Cs2GeCl5I (I4mm)

The starting structure is a calculated one from the Alexandria database (agm005167513).

Method
VASP relaxed the cell in r2SCAN, with PBE PAW potentials (Cl, Ge_d, I, Cs_sv), a 500 eV cutoff, Gaussian smearing of 0.02 eV. A copy was also relaxed with the hybrid HSE06 (VASP) and PBEsol (GPAW).

Computing times, on virtual CPUs of a shared AMD EPYC server
Method | k-points | One run
r2SCAN (VASP) | 5×5×5 | not given
r2SCAN (GPAW) | 5×5×5 | 4.4 min on 2 CPUs
PBEsol (GPAW) | 5×5×5 | 1.9 min on 2 CPUs
rSCAN (GPAW) | 5×5×5 | 4.7 min on 2 CPUs
mBEEF (VASP) | 5×5×5 | not given
HSE06 (VASP) | 2×2×2 | not given
M05 (VASP) | 3×3×3 | not given
One run is the wall time to compute the 9-atom cell from scratch, at fixed geometry with those k-points, plus any analysis of its bands, orbitals and charges, which differs between methods. Semilocal runs correct the energies, forces and stresses of HSE06 (VASP) for a coarse k-mesh, and a single run's time leaves them out.

Spin-orbit coupling is left out of the properties listed below, though the crystal holds I. The formation energy's elemental references include the I2 molecule. The HSE06 k-mesh is coarse, which can put its gap about 0.05 eV off.

Structure
The crystal is tetragonal (I4mm). Its primitive cell in POSCAR format:
Cs2GeCl5I
1.0
-3.8498 3.8498 5.0369
3.8498 -3.8498 5.0369
3.8498 3.8498 -5.0369
Cl Ge I Cs
5 1 1 2
Direct
0.9792 0.9792 0
0.9647 0.5368 0
0.9647 0.9647 0.4279
0.5368 0.9647 0
0.5368 0.5368 0.5721
0.7518 0.7518 0
0.4807 0.4807 0
0.5004 0.0004 0.5
0.0004 0.5004 0.5

Stability
At 0 K, PBEsol finds no imaginary vibration at the zone centre.

Properties
Property | Method and value
Band gap (eV) | r2SCAN gives 1.49, HSE06 gives 2.47, PBEsol gives 1.01
Formation energy (eV/atom) | r2SCAN gives −1.539, HSE06 gives −1.396, PBEsol gives −1.422
Volume per atom (Å³) | r2SCAN gives 33.18, HSE06 gives 34.70, PBEsol gives 31.49
Bulk modulus (GPa) | r2SCAN gives 12, PBEsol gives 12
Harmonic-mean electron mass (m_e) | r2SCAN gives 0.543, HSE06 gives 0.591, PBEsol gives 0.455
Harmonic-mean hole mass (m_e) | r2SCAN gives 1.15, HSE06 gives 1.24, PBEsol gives 0.96

In r2SCAN the gap is direct; the valence edge is mainly I p and Cl p; the conduction edge is mainly Cl p and Ge s.